Crystal record: Ge5Si3C2 (Imm2)

The starting structure is that of Si (Fd-3m), with 1/2 of the Si replaced by Ge and 1/5 of the Si replaced by C in one ordered arrangement.

Structure relaxed by r2SCAN in our DFT code. Relaxed separately: PBEsol (our DFT code) and the machine-learned potential PET-OMAD-S.

Computing times, on virtual CPUs of a shared AMD EPYC server
Method | k-points | One run
r2SCAN (our DFT code) | 8×8×8 | 2.2 min on 1 CPU
r2SCAN (VASP) | 8×8×8 | not given
PBEsol (our DFT code) | 8×8×8 | 76 s on 1 CPU
r2SCAN+SOC (our DFT code) | 8×8×8 | 2.4 min on 2 CPUs
OFR2 (VASP) | 8×8×8 | not given
HSE06 (our DFT code) | 8×8×8 | 2.4 min on 12 CPUs
HISS (our DFT code) | 8×8×8 | 91 s on 12 CPUs
PET-OMAD-S | n/a | under 1 s on 1 CPU
One run is the wall time to compute the 10-atom cell from scratch, at fixed geometry with those k-points, plus any analysis of its bands, orbitals and charges, which differs between methods.

The formation energy's elemental references include diamond-cubic C. The hardness isn't simulated, but is estimated as 0.151 times the shear modulus, by Teter's empirical rule. In tests on known covalent crystals, that was typically within 20% of the measured hardness, and at times 50% off. It leaves out the hardening of real samples by alloying, dopants and other defects. The density of states is a broadened average over interpolated bands, and can be 20% or more from the value at the Fermi level itself.

The crystal is orthorhombic, Imm2 (No. 44), with a = 3.612 Å, b = 3.630 Å, c = 25.979 Å. Its sites are C 2a (0, 0, 0.0931), 2b (1/2, 0, 0.4582); Si 2b (0, 1/2, 0.3596), 2b (0, 1/2, 0.1306), 2b (1/2, 0, 0.0556); Ge 2a (0, 0, 0.9170), 2b (1/2, 0, 0.2449), 2a (0, 0, 0.3043), 2a (0, 0, 0.6873), 2a (0, 0, 0.4994).

At 0 K, PBEsol finds no imaginary vibration at the zone centre. In r2SCAN it is unstable against its elements.

Property | r2SCAN | PBEsol | PET-OMAD-S
Formation energy (eV/atom) | 0.378 | 0.374 | 0.339
Volume per atom (Å³) | 17.03 | 16.92 | 16.92
Bulk modulus (GPa) | n/a | 104 | 104
Vickers hardness estimate (GPa) | n/a | 9.5 | 8.5
Density of states at E_F (states/eV per atom) | 0.08 | 0.11 | n/a
Shear modulus (GPa) | n/a | 63 | 56
Debye temperature from elasticity (K) | n/a | 475 | 451

It has no band gap in r2SCAN. It has none in HSE06 or HISS either.